Relaxed structures: Ti2Mn2Rh2GaAl

One point defect at a time was put into Ti2Mn2Rh2GaAl: Ti vacancy (site 1 of 2); Al-on-Ga antisite. The perfect cell has 32 atoms. Its lattice was held, and the atoms relaxed.

Ti2Mn2Rh2GaAl (P-4m2), spin-polarized, relaxed in r2SCAN (doubtful):
{"group": "P-4m2", "cell": {"a": 4.263, "c": 5.942}, "sites": [["Al", "1d", 0, 0, 0.5], ["Ga", "1b", 0.5, 0.5, 0], ["Mn", "2g", 0, 0.5, 0.7531], ["Rh", "2g", 0, 0.5, 0.2587], ["Ti", "1a", 0, 0, 0], ["Ti", "1c", 0.5, 0.5, 0.5]]}

A neutral Ti vacancy (site 1 of 2) in Ti2Mn2Rh2GaAl (P-4m2), 32-atom cell, spin-polarized, relaxed in r2SCAN (doubtful):
{"group": "I-4m2", "cell": {"a": 8.526, "c": 11.885}, "sites": [["Al", "2c", 0, 0.5, 0.25], ["Al", "2d", 0, 0.5, 0.75], ["Al", "4e", 0, 0, 0.2385], ["Ga", "8g", 0.2386, 0.2386, 0], ["Mn", "8i", 0, 0.2053, 0.3978], ["Mn", "8i", 0, 0.2518, 0.875], ["Rh", "8i", 0, 0.2503, 0.6259], ["Rh", "8i", 0, 0.2519, 0.1288], ["Ti", "2a", 0, 0, 0], ["Ti", "4f", 0, 0.5, 0.5037], ["Ti", "8h", 0.2458, 0.2542, 0.75]]}

A neutral Ti vacancy (site 1 of 2) in Ti2Mn2Rh2GaAl (P-4m2), 32-atom cell, spin-polarized, relaxed in PBEsol:
{"group": "I-4m2", "cell": {"a": 8.404, "c": 11.892}, "sites": [["Al", "2c", 0, 0.5, 0.25], ["Al", "2d", 0, 0.5, 0.75], ["Al", "4e", 0, 0, 0.2416], ["Ga", "8g", 0.242, 0.242, 0], ["Mn", "8i", 0, 0.22, 0.6093], ["Mn", "8i", 0, 0.2511, 0.1251], ["Rh", "8i", 0, 0.2469, 0.3754], ["Rh", "8i", 0, 0.253, 0.8719], ["Ti", "2a", 0, 0, 0], ["Ti", "4f", 0, 0.5, 0.006], ["Ti", "8h", 0.2444, 0.2556, 0.25]]}

A neutral Al-on-Ga antisite in Ti2Mn2Rh2GaAl (P-4m2), 32-atom cell, spin-polarized, relaxed in r2SCAN (doubtful):
{"group": "I-4m2", "cell": {"a": 8.526, "c": 11.885}, "sites": [["Al", "2a", 0, 0, 0], ["Al", "8h", 0.2495, 0.2505, 0.75], ["Ga", "2b", 0, 0, 0.5], ["Ga", "4f", 0, 0.5, 0.5025], ["Mn", "8i", 0, 0.2503, 0.1247], ["Mn", "8i", 0, 0.2504, 0.6246], ["Rh", "8i", 0, 0.2476, 0.8721], ["Rh", "8i", 0, 0.2491, 0.3729], ["Ti", "2c", 0, 0.5, 0.25], ["Ti", "2d", 0, 0.5, 0.75], ["Ti", "4e", 0, 0, 0.2541], ["Ti", "8g", 0.2494, 0.2494, 0.5]]}

A neutral Al-on-Ga antisite in Ti2Mn2Rh2GaAl (P-4m2), 32-atom cell, spin-polarized, relaxed in PBEsol:
{"group": "I-4m2", "cell": {"a": 8.404, "c": 11.892}, "sites": [["Al", "2b", 0, 0, 0.5], ["Al", "8h", 0.2496, 0.2504, 0.75], ["Ga", "2a", 0, 0, 0], ["Ga", "4f", 0, 0.5, 0.5004], ["Mn", "8i", 0, 0.2502, 0.3753], ["Mn", "8i", 0, 0.2503, 0.8752], ["Rh", "8i", 0, 0.2485, 0.6257], ["Rh", "8i", 0, 0.25, 0.1265], ["Ti", "2c", 0, 0.5, 0.25], ["Ti", "2d", 0, 0.5, 0.75], ["Ti", "4e", 0, 0, 0.2495], ["Ti", "8g", 0.2496, 0.2496, 0]]}
